Computed properties of ZrMnNi2 (Pmmm)

ZrMnNi2 was derived from ZrMnRh2 (P4/mmm) by replacing Rh by Ni.

VASP relaxed the cell in PBEsol, with PBE PAW potentials (Mn_pv, Ni, Zr_sv), a 500 eV cutoff, Gaussian smearing of 0.1 eV. A copy was also relaxed with the machine-learned potential SevenNet-l3i5.

Computing times, on virtual CPUs of a shared Intel Xeon server
Method | k-points | One run
PBEsol (VASP) | 11×9×5 | not given
SevenNet-l3i5 | n/a | under 1 s on 1 CPU
PBEsol+DMFT (w2dynamics) | 14×14×14 | 11 min on 8 CPUs
One run is the wall time to compute the 8-atom cell from scratch, at fixed geometry with those k-points, plus any analysis of its bands, orbitals and charges, which differs between methods. DMFT's k-points and times are for primitive cells, which can have fewer atoms, and one run covers its bands and all the iterations of its loop.

To within 0.02 Å, the relaxed crystal has the higher symmetry P4/mmm. In a test of crystals so near a higher symmetry, about one in twenty had stopped over 1 meV per atom short of its minimum. The formation energy's elemental references include antiferromagnetic fcc Mn. The density of states is a broadened average over interpolated bands, and can be 20% or more from the value at the Fermi level itself. Bulk ZrMnNi2 was computed with one antiparallel order, which can lower its symmetry. At its relaxed geometry under PBEsol, the parallel order ends about 150 meV per magnetic atom lower, so the moment, gap and stability given are not the ground state's.

data_ZrMnNi2
_symmetry_space_group_name_H-M 'Pmmm'
_symmetry_Int_Tables_number 47
_cell_length_a 3.645
_cell_length_b 3.802
_cell_length_c 3.807
_cell_angle_alpha 90
_cell_angle_beta 90
_cell_angle_gamma 90
loop_
_atom_site_label
_atom_site_fract_x
_atom_site_fract_y
_atom_site_fract_z
Mn1 0 0.5 0.5
Zr1 0 0 0
Ni1 0.5 0.5 0
Ni2 0.5 0 0.5

At 0 K, SevenNet-l3i5 finds no imaginary vibration in a supercell of 32 atoms.

Property | PBEsol | SevenNet-l3i5
Formation energy (eV/atom) | −0.196 | −0.256
Volume per atom (Å³) | 13.19 | 13.76
Bulk modulus (GPa) | n/a | 176
Density of states within 0.4 eV of E_F (states/eV per atom) | 1.00 | n/a

It has no band gap in PBEsol, and the states at the Fermi level are mainly Mn d and Ni d. r2SCAN in the program GPAW has no result, as it relaxes the crystal to another structure. Dynamical mean-field theory (PBEsol+DMFT in w2dynamics; U = 6 eV and J = 0.76 eV on Mn d; U = 8.5 eV and J = 0.93 eV on Ni d) describes the paramagnet at 600 K. Such results depend on U and J. The paramagnet is a bad metal, in which d electrons of Mn scatter too strongly to form quasiparticles, so it has no mass enhancement. It has unscreened d moments of up to 2.6 μB.